Relaxed structures: Ca3P2O8

In Ca3P2O8, a fraction x of the Ca atoms was replaced by Mg. Every composition used one cell of 13 atoms with 3 of these sites, and the atoms and the lattice relaxed.

Ca3P2O8 (R-3m), relaxed in PBEsol (VASP):
{"group": "R-3m", "cell": {"a": 5.236, "c": 18.579}, "sites": [["Ca", "3a", 0, 0, 0], ["Ca", "6c", 0, 0, 0.203], ["O", "6c", 0, 0, 0.3227], ["O", "18h", 0.0106, 0.5053, 0.2334], ["P", "6c", 0, 0, 0.4052]]}

Ca3P2O8 (R-3m), relaxed in revTPSS (VASP):
{"group": "R-3m", "cell": {"a": 5.257, "c": 18.777}, "sites": [["Ca", "3a", 0, 0, 0], ["Ca", "6c", 0, 0, 0.2035], ["O", "6c", 0, 0, 0.3237], ["O", "18h", 0.0112, 0.5056, 0.2333], ["P", "6c", 0, 0, 0.4055]]}

Ca3P2O8 (R-3m), relaxed in PBE (SIESTA):
{"group": "R-3m", "cell": {"a": 5.295, "c": 18.904}, "sites": [["Ca", "3a", 0, 0, 0], ["Ca", "6c", 0, 0, 0.205], ["O", "6c", 0, 0, 0.3234], ["O", "18h", 0.0093, 0.5046, 0.2334], ["P", "6c", 0, 0, 0.4055]]}

Ca2MgP2O8 (R-3m), relaxed in revTPSS (VASP):
{"group": "R-3m", "cell": {"a": 5.23, "c": 18.217}, "sites": [["Ca", "6c", 0, 0, 0.199], ["Mg", "3a", 0, 0, 0], ["O", "6c", 0, 0, 0.3173], ["O", "18h", 0.0071, 0.5035, 0.2383], ["P", "6c", 0, 0, 0.4003]]}

Ca2MgP2O8 (R-3m), relaxed in PBE (SIESTA):
{"group": "R-3m", "cell": {"a": 5.274, "c": 18.368}, "sites": [["Ca", "6c", 0, 0, 0.2009], ["Mg", "3a", 0, 0, 0], ["O", "6c", 0, 0, 0.3177], ["O", "18h", 0.0054, 0.5027, 0.2379], ["P", "6c", 0, 0, 0.4008]]}

CaMg2P2O8 (R3m), unstable to distortion according to a learned potential, relaxed in PBE (SIESTA):
{"group": "R3m", "cell": {"a": 5.254, "c": 17.597}, "sites": [["Ca", "3a", 0, 0, 0.804], ["Mg", "3a", 0, 0, 0.0003], ["Mg", "3a", 0, 0, 0.1985], ["O", "3a", 0, 0, 0.312], ["O", "3a", 0, 0, 0.6853], ["O", "9b", 0.0045, 0.5022, 0.2378], ["O", "9b", 0.1684, 0.3367, 0.096], ["P", "3a", 0, 0, 0.3994], ["P", "3a", 0, 0, 0.5993]]}

Mg3P2O8 (R-3m), unstable to distortion according to a learned potential, relaxed in PBE (SIESTA):
{"group": "R-3m", "cell": {"a": 5.245, "c": 16.52}, "sites": [["Mg", "3a", 0, 0, 0], ["Mg", "6c", 0, 0, 0.1882], ["O", "6c", 0, 0, 0.3058], ["O", "18h", 0.0029, 0.5015, 0.2377], ["P", "6c", 0, 0, 0.398]]}
